Relaxed structures: Ta2Sn2S7Se

Hydrostatic pressure was applied to Ta2Sn2S7Se. The atoms and the lattice relaxed at each pressure.

Ta2Sn2S7Se (P3m1), relaxed in LDA (VASP):
{"group": "P3m1", "cell": {"a": 3.488, "c": 23.109}, "sites": [["S", "1b", "1/3", "2/3", 0.0647], ["S", "1b", "1/3", "2/3", 0.3216], ["S", "1b", "1/3", "2/3", 0.564], ["S", "1c", "2/3", "1/3", 0.1894], ["S", "1c", "2/3", "1/3", 0.4384], ["S", "1c", "2/3", "1/3", 0.6798], ["S", "1c", "2/3", "1/3", 0.9323], ["Se", "1b", "1/3", "2/3", 0.8126], ["Sn", "1a", 0, 0, 0.2555], ["Sn", "1a", 0, 0, 0.9987], ["Ta", "1a", 0, 0, 0.5011], ["Ta", "1a", 0, 0, 0.7418]]}

Ta2Sn2S7Se (P3m1), relaxed in r2SCAN+D3(BJ)-ATM+SOC (our DFT code):
{"group": "P3m1", "cell": {"a": 3.535, "c": 24.125}, "sites": [["S", "1b", "1/3", "2/3", 0.0621], ["S", "1b", "1/3", "2/3", 0.3171], ["S", "1b", "1/3", "2/3", 0.5609], ["S", "1c", "2/3", "1/3", 0.1922], ["S", "1c", "2/3", "1/3", 0.4413], ["S", "1c", "2/3", "1/3", 0.6828], ["S", "1c", "2/3", "1/3", 0.9372], ["Se", "1b", "1/3", "2/3", 0.8092], ["Sn", "1a", 0, 0, 0.2547], ["Sn", "1a", 0, 0, 0.9998], ["Ta", "1a", 0, 0, 0.5011], ["Ta", "1a", 0, 0, 0.7418]]}

Ta2Sn2S7Se (P3m1), relaxed in HSE06+D3(BJ) (our DFT code):
{"group": "P3m1", "cell": {"a": 3.479, "c": 23.059}, "sites": [["S", "1b", "1/3", "2/3", 0.0643], ["S", "1b", "1/3", "2/3", 0.3199], ["S", "1b", "1/3", "2/3", 0.5647], ["S", "1c", "2/3", "1/3", 0.1894], ["S", "1c", "2/3", "1/3", 0.4382], ["S", "1c", "2/3", "1/3", 0.6795], ["S", "1c", "2/3", "1/3", 0.9337], ["Se", "1b", "1/3", "2/3", 0.813], ["Sn", "1a", 0, 0, 0.2548], ["Sn", "1a", 0, 0, 0.9991], ["Ta", "1a", 0, 0, 0.5014], ["Ta", "1a", 0, 0, 0.7421]]}

Ta2Sn2S7Se (P3m1), at 0.5 GPa, relaxed in r2SCAN+D3(BJ) (our DFT code):
{"group": "P3m1", "cell": {"a": 3.524, "c": 23.656}, "sites": [["S", "1b", "1/3", "2/3", 0.0636], ["S", "1b", "1/3", "2/3", 0.3181], ["S", "1b", "1/3", "2/3", 0.562], ["S", "1c", "2/3", "1/3", 0.1907], ["S", "1c", "2/3", "1/3", 0.4399], ["S", "1c", "2/3", "1/3", 0.6817], ["S", "1c", "2/3", "1/3", 0.9361], ["Se", "1b", "1/3", "2/3", 0.8107], ["Sn", "1a", 0, 0, 0.2544], ["Sn", "1a", 0, 0, 0], ["Ta", "1a", 0, 0, 0.5009], ["Ta", "1a", 0, 0, 0.742]]}

Ta2Sn2S7Se (P3m1), at 0.5 GPa, relaxed in rVV10 (our DFT code):
{"group": "P3m1", "cell": {"a": 3.586, "c": 23.553}, "sites": [["S", "1b", "1/3", "2/3", 0.0655], ["S", "1b", "1/3", "2/3", 0.3194], ["S", "1b", "1/3", "2/3", 0.5624], ["S", "1c", "2/3", "1/3", 0.1887], ["S", "1c", "2/3", "1/3", 0.4387], ["S", "1c", "2/3", "1/3", 0.6811], ["S", "1c", "2/3", "1/3", 0.9346], ["Se", "1b", "1/3", "2/3", 0.8124], ["Sn", "1a", 0, 0, 0.0003], ["Sn", "1a", 0, 0, 0.2541], ["Ta", "1a", 0, 0, 0.5005], ["Ta", "1a", 0, 0, 0.7421]]}

Ta2Sn2S7Se (P3m1), at 0.5 GPa, relaxed in r2SCAN+D3(BJ)-ATM+SOC (our DFT code):
{"group": "P3m1", "cell": {"a": 3.528, "c": 23.82}, "sites": [["S", "1b", "1/3", "2/3", 0.0632], ["S", "1b", "1/3", "2/3", 0.3176], ["S", "1b", "1/3", "2/3", 0.5615], ["S", "1c", "2/3", "1/3", 0.1911], ["S", "1c", "2/3", "1/3", 0.4403], ["S", "1c", "2/3", "1/3", 0.6822], ["S", "1c", "2/3", "1/3", 0.9366], ["Se", "1b", "1/3", "2/3", 0.8103], ["Sn", "1a", 0, 0, 0], ["Sn", "1a", 0, 0, 0.2544], ["Ta", "1a", 0, 0, 0.5008], ["Ta", "1a", 0, 0, 0.742]]}

Ta2Sn2S7Se (P3m1), at 0.5 GPa, relaxed in HSE06+D3(BJ) (our DFT code):
{"group": "P3m1", "cell": {"a": 3.473, "c": 22.877}, "sites": [["S", "1b", "1/3", "2/3", 0.065], ["S", "1b", "1/3", "2/3", 0.3203], ["S", "1b", "1/3", "2/3", 0.565], ["S", "1c", "2/3", "1/3", 0.1887], ["S", "1c", "2/3", "1/3", 0.4375], ["S", "1c", "2/3", "1/3", 0.6791], ["S", "1c", "2/3", "1/3", 0.9333], ["Se", "1b", "1/3", "2/3", 0.8137], ["Sn", "1a", 0, 0, 0.2546], ["Sn", "1a", 0, 0, 0.9993], ["Ta", "1a", 0, 0, 0.5012], ["Ta", "1a", 0, 0, 0.7422]]}

Ta2Sn2S7Se (P3m1), at 1 GPa, relaxed in r2SCAN+D3(BJ) (our DFT code):
{"group": "P3m1", "cell": {"a": 3.518, "c": 23.434}, "sites": [["S", "1b", "1/3", "2/3", 0.0644], ["S", "1b", "1/3", "2/3", 0.3185], ["S", "1b", "1/3", "2/3", 0.5624], ["S", "1c", "2/3", "1/3", 0.1899], ["S", "1c", "2/3", "1/3", 0.4391], ["S", "1c", "2/3", "1/3", 0.6813], ["S", "1c", "2/3", "1/3", 0.9357], ["Se", "1b", "1/3", "2/3", 0.8116], ["Sn", "1a", 0, 0, 0.0002], ["Sn", "1a", 0, 0, 0.2543], ["Ta", "1a", 0, 0, 0.5007], ["Ta", "1a", 0, 0, 0.7421]]}

Ta2Sn2S7Se (P3m1), at 1 GPa, relaxed in r2SCAN+D3(BJ)-ATM+SOC (our DFT code):
{"group": "P3m1", "cell": {"a": 3.522, "c": 23.575}, "sites": [["S", "1b", "1/3", "2/3", 0.064], ["S", "1b", "1/3", "2/3", 0.3181], ["S", "1b", "1/3", "2/3", 0.562], ["S", "1c", "2/3", "1/3", 0.1903], ["S", "1c", "2/3", "1/3", 0.4395], ["S", "1c", "2/3", "1/3", 0.6817], ["S", "1c", "2/3", "1/3", 0.9361], ["Se", "1b", "1/3", "2/3", 0.8111], ["Sn", "1a", 0, 0, 0.0002], ["Sn", "1a", 0, 0, 0.2543], ["Ta", "1a", 0, 0, 0.5007], ["Ta", "1a", 0, 0, 0.7421]]}

Ta2Sn2S7Se (P3m1), at 1 GPa, relaxed in HSE06+D3(BJ) (our DFT code):
{"group": "P3m1", "cell": {"a": 3.467, "c": 22.723}, "sites": [["S", "1b", "1/3", "2/3", 0.0656], ["S", "1b", "1/3", "2/3", 0.3206], ["S", "1b", "1/3", "2/3", 0.5653], ["S", "1c", "2/3", "1/3", 0.1882], ["S", "1c", "2/3", "1/3", 0.4369], ["S", "1c", "2/3", "1/3", 0.6787], ["S", "1c", "2/3", "1/3", 0.933], ["Se", "1b", "1/3", "2/3", 0.8143], ["Sn", "1a", 0, 0, 0.2545], ["Sn", "1a", 0, 0, 0.9994], ["Ta", "1a", 0, 0, 0.5011], ["Ta", "1a", 0, 0, 0.7423]]}

Ta2Sn2S7Se (P3m1), at 2 GPa, relaxed in r2SCAN+D3(BJ) (our DFT code):
{"group": "P3m1", "cell": {"a": 3.506, "c": 23.078}, "sites": [["S", "1b", "1/3", "2/3", 0.0655], ["S", "1b", "1/3", "2/3", 0.3193], ["S", "1b", "1/3", "2/3", 0.5632], ["S", "1c", "2/3", "1/3", 0.1887], ["S", "1c", "2/3", "1/3", 0.4379], ["S", "1c", "2/3", "1/3", 0.6804], ["S", "1c", "2/3", "1/3", 0.9348], ["Se", "1b", "1/3", "2/3", 0.8128], ["Sn", "1a", 0, 0, 0.0003], ["Sn", "1a", 0, 0, 0.2541], ["Ta", "1a", 0, 0, 0.5005], ["Ta", "1a", 0, 0, 0.7423]]}

Ta2Sn2S7Se (P3m1), at 2 GPa, relaxed in rVV10 (our DFT code):
{"group": "P3m1", "cell": {"a": 3.565, "c": 23.047}, "sites": [["S", "1b", "1/3", "2/3", 0.0672], ["S", "1b", "1/3", "2/3", 0.3206], ["S", "1b", "1/3", "2/3", 0.5637], ["S", "1c", "2/3", "1/3", 0.187], ["S", "1c", "2/3", "1/3", 0.437], ["S", "1c", "2/3", "1/3", 0.6798], ["S", "1c", "2/3", "1/3", 0.9335], ["Se", "1b", "1/3", "2/3", 0.8142], ["Sn", "1a", 0, 0, 0.0006], ["Sn", "1a", 0, 0, 0.2539], ["Ta", "1a", 0, 0, 0.5003], ["Ta", "1a", 0, 0, 0.7423]]}

Ta2Sn2S7Se (P3m1), at 2 GPa, relaxed in LDA (VASP):
{"group": "P3m1", "cell": {"a": 3.465, "c": 22.406}, "sites": [["S", "1b", "1/3", "2/3", 0.0677], ["S", "1b", "1/3", "2/3", 0.323], ["S", "1b", "1/3", "2/3", 0.5657], ["S", "1c", "2/3", "1/3", 0.1864], ["S", "1c", "2/3", "1/3", 0.4358], ["S", "1c", "2/3", "1/3", 0.678], ["S", "1c", "2/3", "1/3", 0.9309], ["Se", "1b", "1/3", "2/3", 0.8153], ["Sn", "1a", 0, 0, 0.2548], ["Sn", "1a", 0, 0, 0.9996], ["Ta", "1a", 0, 0, 0.5007], ["Ta", "1a", 0, 0, 0.7422]]}

Ta2Sn2S7Se (P3m1), at 2 GPa, relaxed in r2SCAN+D3(BJ)-ATM+SOC (our DFT code):
{"group": "P3m1", "cell": {"a": 3.51, "c": 23.191}, "sites": [["S", "1b", "1/3", "2/3", 0.0652], ["S", "1b", "1/3", "2/3", 0.319], ["S", "1b", "1/3", "2/3", 0.5629], ["S", "1c", "2/3", "1/3", 0.189], ["S", "1c", "2/3", "1/3", 0.4383], ["S", "1c", "2/3", "1/3", 0.6807], ["S", "1c", "2/3", "1/3", 0.9352], ["Se", "1b", "1/3", "2/3", 0.8124], ["Sn", "1a", 0, 0, 0.0003], ["Sn", "1a", 0, 0, 0.2541], ["Ta", "1a", 0, 0, 0.5005], ["Ta", "1a", 0, 0, 0.7423]]}

Ta2Sn2S7Se (P3m1), at 2 GPa, relaxed in HSE06+D3(BJ) (our DFT code):
{"group": "P3m1", "cell": {"a": 3.456, "c": 22.46}, "sites": [["S", "1b", "1/3", "2/3", 0.0666], ["S", "1b", "1/3", "2/3", 0.3213], ["S", "1b", "1/3", "2/3", 0.566], ["S", "1c", "2/3", "1/3", 0.1872], ["S", "1c", "2/3", "1/3", 0.4359], ["S", "1c", "2/3", "1/3", 0.678], ["S", "1c", "2/3", "1/3", 0.9324], ["Se", "1b", "1/3", "2/3", 0.8153], ["Sn", "1a", 0, 0, 0.2544], ["Sn", "1a", 0, 0, 0.9997], ["Ta", "1a", 0, 0, 0.5009], ["Ta", "1a", 0, 0, 0.7424]]}
